Trigonal K2Ge2Si2O7 from first principles

This crystal was modelled from K2Pb2Si2O7 (P-3; itself made from K2Pb2Ge2O7 by substitution) by replacing Pb by Ge.

VASP relaxed the cell in PBE, with PBE PAW potentials (O, Si, K_sv, Ge_d), a 520 eV cutoff, Gaussian smearing of 0.02 eV. That geometry also served for the hybrid HSE06@PBE (GPAW) and r2SCAN (VASP). A copy was also relaxed with the machine-learned potential SevenNet-0.

Computing times, on virtual CPUs of a shared server
Method | k-points | One run
PBE (VASP) | 5×5×3 | not given
r2SCAN (VASP) | 5×5×3 | not given
HSE06@PBE (GPAW) | 3×3×2 | 1.9 min on 4 CPUs
SevenNet-0 | n/a | under 1 s on 1 CPU
One run is the wall time to compute the 13-atom cell from scratch, at fixed geometry with those k-points, plus any analysis of its bands, orbitals and charges, which differs between methods.

In PBE, the valence edge lies off the points of symmetry and was only roughly located, which at times puts the hole mass 10% or more off.

{"space_group": "P-3m1 (No. 164)", "abc_angstrom": [5.459, 5.459, 7.853], "angles": [90, 90, 120], "sites": [["O", "6i", 0.3285, 0.1642, 0.2214], ["O", "1b", 0, 0, 0.5], ["Si", "2c", 0, 0, 0.2915], ["K", "2d", 0.3333, 0.6667, 0.0972], ["Ge", "2d", 0.6667, 0.3333, 0.3615]]}

Si has 4 O at 1.64 to 1.65 Å; Ge has 3 O at 1.94 Å.

At 0 K, SevenNet-0 finds no imaginary vibration in a supercell of 52 atoms.

Band gap (eV): PBE gives 3.61, HSE06@PBE gives 4.60, r2SCAN gives 3.95
Formation energy (eV/atom): PBE gives −2.203, SevenNet-0 gives −2.236
Volume per atom (Å³): PBE gives 15.59, SevenNet-0 gives 15.59
Bulk modulus (GPa): SevenNet-0 gives 47
Harmonic-mean electron mass (m_e): PBE gives 0.634
Harmonic-mean hole mass (m_e): PBE gives 2.50

In PBE the gap is indirect; the valence edge is mainly O p and Ge s.